Relaxed structures: Ti6ZnTe2

One point defect at a time was put into Ti6ZnTe2: Ti vacancy (11-fold site); Zn-on-Ti antisite (11-fold site). The perfect cell has 27 atoms. Its lattice was held, and the atoms relaxed.

Ti6ZnTe2 (P-62m), relaxed in LDA (CP2K):
{"group": "P-62m", "cell": {"a": 6.984, "c": 3.637}, "sites": [["Te", "2d", "1/3", "2/3", 0.5], ["Ti", "3f", 0, 0.6018, 0], ["Ti", "3g", 0, 0.2384, 0.5], ["Zn", "1a", 0, 0, 0]]}

A neutral Ti vacancy (11-fold site) in Ti6ZnTe2 (P-62m), 27-atom cell, relaxed in r2SCAN (our DFT code):
26
Lattice="-3.5385 -6.1289 3.7203 7.077 0 3.7203 -3.5385 6.1289 3.7203" pbc="T T T"
Ti 0.828 -1.488 1.805
Ti 0.828 1.488 1.805
Ti -1.682 0 1.913
Ti -1.425 -2.376 3.729
Zn 0.083 0 3.698
Ti 2.87 0 3.718
Zn 7.018 0 3.725
Ti -1.425 2.376 3.729
Te -0.018 -4.114 5.521
Ti -1.658 0 5.55
Te -0.018 4.114 5.521
Te 3.538 -2.042 5.578
Ti 0.842 -1.461 5.594
Ti 0.842 1.461 5.594
Te 3.538 2.042 5.578
Te -3.57 -1.999 5.651
Te -3.57 1.999 5.651
Ti 2.133 -3.68 7.444
Ti -1.373 -2.449 7.433
Ti 2.839 0 7.446
Ti -1.373 2.449 7.433
Ti 2.133 3.68 7.444
Zn 0.007 0 7.451
Ti 0.815 -1.464 9.335
Ti -1.695 0 9.272
Ti 0.815 1.464 9.335

A neutral Ti vacancy (11-fold site) in Ti6ZnTe2 (P-62m), 27-atom cell, relaxed in PBEsol (our DFT code):
26
Lattice="-3.5171 -6.0918 3.6576 7.0342 0 3.6576 -3.5171 6.0918 3.6576" pbc="T T T"
Ti -1.696 0 1.896
Zn 0.088 0 3.635
Ti -1.418 -2.372 3.668
Ti 2.863 0 3.663
Zn 6.944 0 3.666
Ti -1.418 2.372 3.668
Ti -2.69 -4.598 5.425
Te -0.018 -4.098 5.419
Te -0.018 4.098 5.419
Ti -2.69 4.598 5.425
Te 3.518 -2.035 5.484
Ti 0.847 -1.471 5.496
Ti -1.657 0 5.461
Ti 0.847 1.471 5.496
Te 3.518 2.035 5.484
Te -3.549 -1.978 5.567
Te -3.549 1.978 5.567
Ti 2.113 -3.643 7.321
Ti -1.366 -2.445 7.302
Zn 0.026 0 7.321
Ti 2.835 0 7.316
Ti -1.366 2.445 7.302
Ti 2.113 3.643 7.321
Ti -1.697 0 9.091
Ti 0.819 -1.461 9.188
Ti 0.819 1.461 9.188

A neutral Ti vacancy (11-fold site) in Ti6ZnTe2 (P-62m), 27-atom cell, relaxed in LDA (CP2K):
26
Lattice="-3.492 -6.0483 3.6372 6.984 0 3.6372 -3.492 6.0483 3.6372" pbc="T T T"
Ti 0.814 -1.471 1.75
Ti 0.814 1.471 1.75
Ti -1.672 0 1.895
Ti -1.398 -2.343 3.647
Zn 0.096 0 3.616
Ti 2.832 0 3.647
Zn 6.883 0 3.642
Ti -1.398 2.343 3.647
Te -0.021 -4.067 5.392
Ti -1.637 0 5.428
Te -0.021 4.067 5.392
Te -3.524 -1.965 5.536
Te 3.495 -2.021 5.453
Ti 0.837 -1.452 5.469
Ti 0.837 1.452 5.469
Te -3.524 1.965 5.536
Te 3.495 2.021 5.453
Ti 2.105 -3.626 7.279
Ti -1.351 -2.413 7.263
Zn 0.023 0 7.279
Ti 2.802 0 7.274
Ti -1.351 2.413 7.263
Ti 2.105 3.626 7.279
Ti -1.68 0 9.034
Ti 0.807 -1.439 9.137
Ti 0.807 1.439 9.137

A neutral Zn-on-Ti antisite (11-fold site) in Ti6ZnTe2 (P-62m), 27-atom cell, relaxed in r2SCAN (our DFT code):
27
Lattice="-3.5385 -6.1289 3.7203 7.077 0 3.7203 -3.5385 6.1289 3.7203" pbc="T T T"
Ti 0.865 -1.448 1.822
Ti 0.865 1.448 1.822
Ti -1.664 0 1.94
Ti -1.393 -2.408 3.72
Zn 0.067 0 3.73
Ti 2.876 0 3.709
Zn 6.89 0 3.69
Ti -1.393 2.408 3.72
Te 0.025 -4.063 5.568
Te -3.508 -2.064 5.608
Te 3.558 -2.034 5.582
Ti 0.873 -1.451 5.596
Ti -1.671 0 5.601
Ti 0.873 1.451 5.596
Te 3.558 2.034 5.582
Te -3.508 2.064 5.608
Te 0.025 4.063 5.568
Ti 2.143 -3.661 7.448
Ti -1.361 -2.441 7.445
Zn -4.727 0 7.412
Zn 0.045 0 7.447
Ti -1.361 2.441 7.445
Ti 2.143 3.661 7.448
Ti 2.858 0 7.478
Ti -1.713 0 9.189
Ti 0.856 -1.478 9.309
Ti 0.856 1.478 9.309

A neutral Zn-on-Ti antisite (11-fold site) in Ti6ZnTe2 (P-62m), 27-atom cell, relaxed in PBEsol (our DFT code):
27
Lattice="-3.5171 -6.0918 3.6576 7.0342 0 3.6576 -3.5171 6.0918 3.6576" pbc="T T T"
Ti 0.869 -1.443 1.784
Ti 0.869 1.443 1.784
Ti -1.674 0 1.904
Zn 6.848 0 3.621
Ti -1.387 -2.397 3.654
Zn 0.058 0 3.669
Ti 2.867 0 3.657
Ti -1.387 2.397 3.654
Te 0.02 -4.033 5.473
Te -3.487 -2.059 5.513
Te 3.535 -2.025 5.489
Ti 0.875 -1.451 5.504
Ti -1.685 0 5.521
Ti 0.875 1.451 5.504
Te 3.535 2.025 5.489
Te -3.487 2.059 5.513
Te 0.02 4.033 5.473
Ti 2.122 -3.634 7.322
Ti -1.361 -2.436 7.322
Zn -4.642 0 7.282
Zn 0.046 0 7.327
Ti 2.85 0 7.345
Ti -1.361 2.436 7.322
Ti 2.122 3.634 7.322
Ti -1.731 0 9.023
Ti 0.862 -1.48 9.159
Ti 0.862 1.48 9.159

A neutral Zn-on-Ti antisite (11-fold site) in Ti6ZnTe2 (P-62m), 27-atom cell, relaxed in LDA (CP2K):
27
Lattice="-3.492 -6.0483 3.6372 6.984 0 3.6372 -3.492 6.0483 3.6372" pbc="T T T"
Ti 0.857 -1.424 1.773
Ti 0.857 1.424 1.773
Ti -1.651 0 1.905
Ti -1.369 -2.367 3.634
Zn 0.068 0 3.65
Ti 2.836 0 3.639
Zn 6.786 0 3.603
Ti -1.369 2.367 3.634
Te 0.02 -4.006 5.443
Te 0.02 4.006 5.443
Te -3.462 -2.041 5.483
Te 3.513 -2.012 5.457
Ti 0.867 -1.433 5.475
Ti -1.658 0 5.484
Ti 0.867 1.433 5.475
Te -3.462 2.041 5.483
Te 3.513 2.012 5.457
Zn -4.648 0 7.24
Ti 2.116 -3.617 7.279
Ti -1.343 -2.404 7.282
Zn 0.047 0 7.285
Ti 2.818 0 7.301
Ti -1.343 2.404 7.282
Ti 2.116 3.617 7.279
Ti -1.708 0 8.969
Ti 0.848 -1.458 9.108
Ti 0.848 1.458 9.108
